Relaxed structures: KTaO3

Shear strain was applied to KTaO3 between [001] and [110]. The strain is the decrease of the right angle between them, in hundredths of a radian. Only the atoms relaxed in the strained cells.

KTaO3 (Pm-3m), relaxed in rev-vdW-DF2 (VASP):
{"group": "Pm-3m", "cell": {"a": 4.008}, "sites": [["K", "1a", 0, 0, 0], ["O", "3c", 0, 0.5, 0.5], ["Ta", "1b", 0.5, 0.5, 0.5]]}

KTaO3 (Pm-3m), +1.2% shear strain between [001] and [110], relaxed in r2SCAN (our DFT code):
{"group": "C2/m", "cell": {"a": 5.643, "b": 5.643, "c": 3.99, "beta": 90.69}, "sites": [["K", "2a", 0, 0, 0], ["O", "2b", 0, 0.5, 0], ["O", "4f", 0.25, 0.25, 0.5], ["Ta", "2d", 0, 0.5, 0.5]]}

KTaO3 (Pm-3m), +1.2% shear strain between [001] and [110], relaxed in PBEsol (our DFT code):
{"group": "C2/m", "cell": {"a": 5.636, "b": 5.636, "c": 3.985, "beta": 90.69}, "sites": [["K", "2a", 0, 0, 0], ["O", "2b", 0, 0.5, 0], ["O", "4f", 0.25, 0.25, 0.5], ["Ta", "2d", 0, 0.5, 0.5]]}

KTaO3 (Pm-3m), +1.2% shear strain between [001] and [110], relaxed in rev-vdW-DF2 (VASP):
{"group": "C2/m", "cell": {"a": 5.668, "b": 5.668, "c": 4.008, "beta": 90.69}, "sites": [["K", "2a", 0, 0, 0], ["O", "2b", 0, 0.5, 0], ["O", "4f", 0.25, 0.25, 0.5], ["Ta", "2d", 0, 0.5, 0.5]]}

KTaO3 (Pm-3m), +1.2% shear strain between [001] and [110], relaxed in SCAN (VASP):
{"group": "C2/m", "cell": {"a": 5.633, "b": 5.633, "c": 3.983, "beta": 90.69}, "sites": [["K", "2a", 0, 0, 0], ["O", "2b", 0, 0.5, 0], ["O", "4f", 0.25, 0.25, 0.5], ["Ta", "2d", 0, 0.5, 0.5]]}

KTaO3 (Pm-3m), +1.2% shear strain between [001] and [110], relaxed in HSE06 (our DFT code):
{"group": "C2/m", "cell": {"a": 5.637, "b": 5.637, "c": 3.986, "beta": 90.69}, "sites": [["K", "2a", 0, 0, 0], ["O", "2b", 0, 0.5, 0], ["O", "4f", 0.25, 0.25, 0.5], ["Ta", "2d", 0, 0.5, 0.5]]}

KTaO3 (Pm-3m), +1.2% shear strain between [001] and [110], relaxed in HSEsol (our DFT code):
{"group": "C2/m", "cell": {"a": 5.601, "b": 5.601, "c": 3.96, "beta": 90.69}, "sites": [["K", "2a", 0, 0, 0], ["O", "2b", 0, 0.5, 0], ["O", "4f", 0.25, 0.25, 0.5], ["Ta", "2d", 0, 0.5, 0.5]]}

KTaO3 (Pm-3m), +2.4% shear strain between [001] and [110], relaxed in r2SCAN (our DFT code):
{"group": "C2/m", "cell": {"a": 5.643, "b": 5.643, "c": 3.99, "beta": 91.38}, "sites": [["K", "2a", 0, 0, 0], ["O", "2b", 0, 0.5, 0], ["O", "4f", 0.25, 0.25, 0.5], ["Ta", "2d", 0, 0.5, 0.5]]}

KTaO3 (Pm-3m), +2.4% shear strain between [001] and [110], relaxed in PBEsol (our DFT code):
{"group": "C2/m", "cell": {"a": 5.636, "b": 5.636, "c": 3.986, "beta": 91.38}, "sites": [["K", "2a", 0, 0, 0], ["O", "2b", 0, 0.5, 0], ["O", "4f", 0.25, 0.25, 0.5], ["Ta", "2d", 0, 0.5, 0.5]]}

KTaO3 (Pm-3m), +2.4% shear strain between [001] and [110], relaxed in rev-vdW-DF2 (VASP):
{"group": "C2/m", "cell": {"a": 5.668, "b": 5.668, "c": 4.008, "beta": 91.38}, "sites": [["K", "2a", 0, 0, 0], ["O", "2b", 0, 0.5, 0], ["O", "4f", 0.25, 0.25, 0.5], ["Ta", "2d", 0, 0.5, 0.5]]}

KTaO3 (Pm-3m), +2.4% shear strain between [001] and [110], relaxed in SCAN (VASP):
{"group": "C2/m", "cell": {"a": 5.634, "b": 5.633, "c": 3.984, "beta": 91.38}, "sites": [["K", "2a", 0, 0, 0], ["O", "2b", 0, 0.5, 0], ["O", "4f", 0.25, 0.25, 0.5], ["Ta", "2d", 0, 0.5, 0.5]]}

KTaO3 (Pm-3m), +2.4% shear strain between [001] and [110], relaxed in HSE06 (our DFT code):
{"group": "C2/m", "cell": {"a": 5.638, "b": 5.637, "c": 3.986, "beta": 91.38}, "sites": [["K", "2a", 0, 0, 0], ["O", "2b", 0, 0.5, 0], ["O", "4f", 0.25, 0.25, 0.5], ["Ta", "2d", 0, 0.5, 0.5]]}

KTaO3 (Pm-3m), +2.4% shear strain between [001] and [110], relaxed in HSEsol (our DFT code):
{"group": "C2/m", "cell": {"a": 5.601, "b": 5.601, "c": 3.961, "beta": 91.38}, "sites": [["K", "2a", 0, 0, 0], ["O", "2b", 0, 0.5, 0], ["O", "4f", 0.25, 0.25, 0.5], ["Ta", "2d", 0, 0.5, 0.5]]}

KTaO3 (Pm-3m), +3.6% shear strain between [001] and [110], relaxed in rev-vdW-DF2 (VASP):
{"group": "C2/m", "cell": {"a": 5.669, "b": 5.668, "c": 4.009, "beta": 92.06}, "sites": [["K", "2a", 0, 0, 0], ["O", "2b", 0, 0.5, 0], ["O", "4f", 0.25, 0.25, 0.5], ["Ta", "2d", 0, 0.5, 0.5]]}

KTaO3 (Pm-3m), +3.6% shear strain between [001] and [110], relaxed in SCAN (VASP):
{"group": "C2/m", "cell": {"a": 5.634, "b": 5.633, "c": 3.984, "beta": 92.06}, "sites": [["K", "2a", 0, 0, 0], ["O", "2b", 0, 0.5, 0], ["O", "4f", 0.25, 0.25, 0.5], ["Ta", "2d", 0, 0.5, 0.5]]}

KTaO3 (Pm-3m), +3.6% shear strain between [001] and [110], relaxed in HSE06 (our DFT code):
{"group": "C2/m", "cell": {"a": 5.638, "b": 5.637, "c": 3.987, "beta": 92.06}, "sites": [["K", "2a", 0, 0, 0], ["O", "2b", 0, 0.5, 0], ["O", "4f", 0.25, 0.25, 0.5], ["Ta", "2d", 0, 0.5, 0.5]]}

KTaO3 (Pm-3m), +3.6% shear strain between [001] and [110], relaxed in HSEsol (our DFT code):
{"group": "C2/m", "cell": {"a": 5.602, "b": 5.601, "c": 3.961, "beta": 92.06}, "sites": [["K", "2a", 0, 0, 0], ["O", "2b", 0, 0.5, 0], ["O", "4f", 0.25, 0.25, 0.5], ["Ta", "2d", 0, 0.5, 0.5]]}
